Relaxed structures from a DFT study of interstitial Cl in GeO2 (P3121)

They can include metastable forms and reference structures, such as a clean host or a free molecule. Learned potentials proposed many of the starting structures, and made any amorphous part.

A periodic cell (1 Cl, 24 Ge and 48 O atoms, charge -1), relaxed in DD-RSH-CAM:
73
Lattice="-4.9875 -8.6387 0 -9.9751 0 0 0 0 -11.3487" pbc="T T T"
Ge -13.708 -6.558 -11.345
Ge -6.074 -2.063 -11.34
Ge -8.593 -6.23 -11.226
O -4.242 -5.018 -10.789
O -1.674 -0.431 -10.799
O -6.698 -0.593 -10.741
O -8.973 -4.736 -10.497
O -13.84 -7.602 -9.985
O -8.704 -7.428 -9.999
O -6.13 -3.159 -10.023
O -10.902 -2.642 -9.723
Ge -5.168 -4.453 -9.464
Ge -2.67 -0.052 -9.476
Ge -10.21 -4.189 -9.418
Ge -7.694 -0.107 -9.437
O -11.278 -5.478 -8.964
O -3.662 -1.361 -8.96
O -6.206 -5.674 -8.867
O -8.573 -1.406 -8.792
O -11.708 -8.106 -8.18
O -6.783 -8.226 -8.057
O -4.183 -3.94 -8.147
O -9.335 -3.923 -7.928
Ge -11.154 -6.578 -7.654
Ge -3.61 -2.412 -7.608
Ge -6.158 -6.729 -7.516
Ge -8.647 -2.443 -7.443
O -9.542 -6.793 -7.116
O -4.556 -6.944 -6.943
O -7.052 -2.761 -6.893
O -2.053 -2.639 -6.942
O -12.028 -6.029 -6.274
O -4.545 -1.752 -6.325
O -7.053 -6.072 -6.203
O -9.541 -1.718 -6.159
Ge -3.628 -6.28 -5.659
Ge -8.698 -6.221 -5.743
Ge -6.108 -1.999 -5.686
Ge -1.176 -1.972 -5.627
O -6.792 -0.487 -5.264
O -4.245 -4.776 -5.117
O -9.285 -4.744 -5.114
O -1.797 -0.457 -5.112
O -8.855 -7.343 -4.458
O -13.601 -7.325 -4.296
O -11.24 -3.042 -4.284
O -6.109 -2.955 -4.265
Ge -7.832 -8.572 -3.853
Ge -7.608 -0.001 -3.833
Ge -10.224 -4.313 -3.734
Ge -5.116 -4.244 -3.732
O -3.892 -1.177 -3.315
O -11.216 -5.594 -3.166
O -6.178 -5.45 -3.155
O -8.615 -1.234 -3.21
O -11.431 -8.237 -2.645
O -6.931 -7.988 -2.534
O -9.148 -3.827 -2.497
O -4.05 -3.767 -2.476
Ge -11.075 -6.739 -1.878
Ge -6.209 -6.601 -1.887
Ge -8.566 -2.335 -1.89
Ge -3.576 -2.192 -1.949
O -1.953 -1.873 -1.581
O -4.622 -7 -1.39
O -6.96 -2.625 -1.35
O -9.479 -6.74 -1.264
O -12.103 -6.764 -0.518
O -6.999 -6.016 -0.482
O -4.475 -1.796 -0.535
O -9.435 -1.738 -0.546
Cl -11.481 -4.223 -0.438
Ge -11.077 -1.99 -0.03

A periodic cell (1 Cl, 24 Ge and 48 O atoms, charge +5), relaxed in DD-RSH-CAM:
73
Lattice="-4.9875 -8.6387 0 -9.9751 0 0 0 0 -11.3487" pbc="T T T"
Ge -8.239 -6.289 -11.301
Ge -6.01 -1.99 -11.324
Ge -4.805 -6.86 -11.013
O -8.533 -4.646 -10.886
O -6.776 -0.564 -10.727
O -1.606 -0.447 -10.747
O -4.343 -5.267 -10.484
Cl -12.221 -4.795 -10.461
O -10.748 -3.13 -10.333
O -8.639 -7.386 -10.075
O -6.221 -3.169 -10.063
O -14.159 -7.922 -9.842
Ge -9.193 -3.583 -9.737
Ge -7.888 -0.374 -9.466
Ge -2.764 -0.107 -9.488
O -11.815 -5.443 -9.319
Ge -5.361 -4.418 -9.293
O -3.757 -1.43 -9.065
O -8.604 -1.97 -9.015
O -6.352 -5.757 -8.867
O -6.892 -8.314 -8.066
O -9.23 -4.135 -8.102
O -12.069 -8.572 -8.018
O -4.348 -3.903 -8.037
Ge -3.752 -2.346 -7.605
Ge -6.363 -6.807 -7.465
Ge -8.74 -2.709 -7.254
O -2.168 -2.595 -7.028
O -4.81 -6.966 -6.783
O -7.132 -2.763 -6.752
Ge -11.493 -7.622 -6.74
O -9.843 -7.2 -6.729
O -4.681 -1.566 -6.378
O -9.677 -1.665 -6.32
O -12.276 -6.208 -6.233
O -7.32 -6.104 -6.227
Ge -1.334 -1.824 -5.761
Ge -8.92 -6.171 -5.712
Ge -3.897 -6.159 -5.586
Ge -6.165 -1.911 -5.632
O -9.372 -4.557 -5.334
O -2.03 -0.305 -5.322
O -6.782 -0.207 -5.344
O -4.423 -4.6 -5.14
O -11.281 -2.767 -4.317
O -13.734 -7.121 -4.132
O -8.879 -7.143 -4.117
O -6.155 -2.716 -4.138
Ge -10.182 -3.993 -3.88
Ge -7.732 -8.544 -3.835
Ge -12.591 -8.332 -3.753
Ge -5.208 -4.09 -3.693
O -10.93 -5.435 -3.303
O -8.453 -1.064 -3.272
O -6.176 -5.404 -3.11
O -3.79 -1.039 -3.129
O -6.549 -8.14 -2.676
O -11.256 -8.028 -2.714
Ge -10.089 -6.787 -2.724
O -9.073 -3.623 -2.638
O -4.128 -3.728 -2.427
Ge -5.809 -6.726 -2.133
Ge -8.392 -2.199 -1.988
Ge -3.58 -2.21 -1.878
O -8.993 -6.716 -1.435
O -6.839 -2.546 -1.373
O -1.94 -2.453 -1.421
O -4.333 -7.089 -1.306
O -9.314 -1.604 -0.631
O -6.493 -6.461 -0.39
O -4.388 -1.721 -0.436
O -11.859 -5.4 -0.29
Ge -10.95 -1.833 -0.176

A periodic cell (24 Ge and 48 O atoms), relaxed in HSE06:
72
Lattice="-4.9875 -8.6387 0 -9.9751 0 0 0 0 -11.3487" pbc="T T T"
O -9.224 -4.77 -10.843
O -4.247 -4.775 -10.843
O -6.752 -0.463 -10.831
O -1.76 -0.459 -10.837
O -13.76 -7.386 -10.008
O -8.772 -7.385 -10.006
O -11.295 -3.087 -10.027
O -6.291 -3.08 -10.012
Ge -10.255 -4.364 -9.488
Ge -5.261 -4.373 -9.485
Ge -7.752 -0.044 -9.47
Ge -2.764 -0.047 -9.475
O -11.259 -5.69 -8.986
O -6.276 -5.685 -8.973
O -3.789 -1.352 -8.966
O -8.786 -1.332 -8.942
O -11.752 -8.268 -8.096
O -6.778 -8.267 -8.092
O -9.293 -3.951 -8.099
O -4.295 -3.948 -8.099
Ge -11.137 -6.726 -7.589
Ge -6.154 -6.732 -7.586
Ge -8.667 -2.418 -7.586
Ge -3.672 -2.411 -7.586
O -9.503 -6.964 -7.056
O -4.518 -6.97 -7.056
O -7.034 -2.666 -7.059
O -2.037 -2.651 -7.057
O -7.012 -6.061 -6.227
O -12 -6.049 -6.235
O -9.516 -1.752 -6.216
O -4.535 -1.75 -6.227
Ge -8.648 -6.294 -5.695
Ge -3.658 -6.295 -5.7
Ge -6.172 -1.993 -5.703
Ge -1.181 -1.982 -5.695
O -9.272 -4.756 -5.185
O -4.279 -4.757 -5.187
O -6.784 -0.453 -5.184
O -1.801 -0.442 -5.183
O -13.749 -7.345 -4.315
O -8.77 -7.344 -4.311
O -11.277 -3.034 -4.312
O -6.293 -3.047 -4.32
Ge -10.248 -4.337 -3.803
Ge -5.261 -4.346 -3.808
Ge -7.749 -0.019 -3.801
Ge -2.77 -0.02 -3.798
O -6.274 -5.654 -3.285
O -11.267 -5.639 -3.277
O -8.784 -1.306 -3.267
O -3.801 -1.316 -3.277
O -6.749 -8.255 -2.437
O -11.725 -8.249 -2.443
O -9.24 -3.925 -2.445
O -4.264 -3.93 -2.442
Ge -11.116 -6.713 -1.914
Ge -6.128 -6.72 -1.915
Ge -8.633 -2.389 -1.912
Ge -3.65 -2.394 -1.918
O -9.474 -6.94 -1.401
O -4.485 -6.947 -1.403
O -6.989 -2.619 -1.404
O -2.004 -2.618 -1.416
O -11.967 -6.078 -0.532
O -6.979 -6.081 -0.534
O -9.486 -1.77 -0.525
O -4.497 -1.767 -0.529
Ge -13.61 -6.312 -0.02
Ge -8.621 -6.308 -0.019
Ge -6.14 -1.997 -0.016
Ge -1.158 -1.995 -0.027

A periodic cell (24 Ge and 48 O atoms), relaxed in DD-RSH-CAM:
72
Lattice="-4.9875 -8.6387 0 -9.9751 0 0 0 0 -11.3487" pbc="T T T"
Ge -8.66 -6.336 -11.341
Ge -3.681 -6.346 -11.339
Ge -6.176 -2.025 -11.339
Ge -1.182 -2.022 -11.343
O -9.241 -4.83 -10.767
O -4.273 -4.837 -10.786
O -6.791 -0.524 -10.789
O -1.77 -0.518 -10.77
O -13.749 -7.422 -10.002
O -8.756 -7.425 -10.015
O -11.259 -3.12 -10.023
O -6.259 -3.106 -10.006
Ge -5.254 -4.378 -9.452
Ge -7.766 -0.064 -9.451
Ge -10.249 -4.376 -9.447
Ge -2.769 -0.056 -9.449
O -11.246 -5.663 -8.91
O -6.245 -5.664 -8.906
O -8.765 -1.349 -8.911
O -3.769 -1.339 -8.913
O -11.79 -8.232 -8.107
O -6.81 -8.222 -8.092
O -9.3 -3.901 -8.093
O -4.292 -3.91 -8.106
Ge -11.177 -6.728 -7.563
Ge -6.188 -6.718 -7.555
Ge -8.686 -2.396 -7.551
Ge -3.688 -2.401 -7.563
O -9.577 -6.959 -7.002
O -4.599 -6.981 -6.968
O -7.08 -2.622 -7.005
O -2.082 -2.619 -7.009
O -12.073 -6.103 -6.236
O -7.089 -6.067 -6.246
O -9.572 -1.77 -6.22
O -4.581 -1.786 -6.228
Ge -8.684 -6.328 -5.677
Ge -3.693 -6.334 -5.659
Ge -6.185 -2.01 -5.673
Ge -1.201 -2.009 -5.666
O -9.302 -4.828 -5.123
O -4.297 -4.824 -5.12
O -6.789 -0.503 -5.122
O -1.809 -0.506 -5.114
O -13.728 -7.391 -4.305
O -8.753 -7.393 -4.331
O -11.258 -3.085 -4.329
O -6.27 -3.083 -4.331
Ge -10.258 -4.361 -3.776
Ge -5.264 -4.354 -3.778
Ge -7.745 -0.041 -3.77
Ge -2.773 -0.037 -3.776
O -11.258 -5.634 -3.215
O -6.256 -5.636 -3.221
O -8.747 -1.317 -3.217
O -3.785 -1.298 -3.213
O -11.741 -8.227 -2.443
O -6.774 -8.217 -2.446
O -9.278 -3.897 -2.441
O -4.288 -3.886 -2.444
Ge -11.158 -6.717 -1.883
Ge -6.167 -6.714 -1.888
Ge -8.663 -2.398 -1.885
Ge -3.685 -2.383 -1.884
O -9.549 -6.928 -1.338
O -4.564 -6.948 -1.335
O -7.056 -2.632 -1.337
O -2.073 -2.604 -1.344
O -12.049 -6.128 -0.537
O -7.054 -6.115 -0.543
O -9.548 -1.799 -0.538
O -4.568 -1.79 -0.535
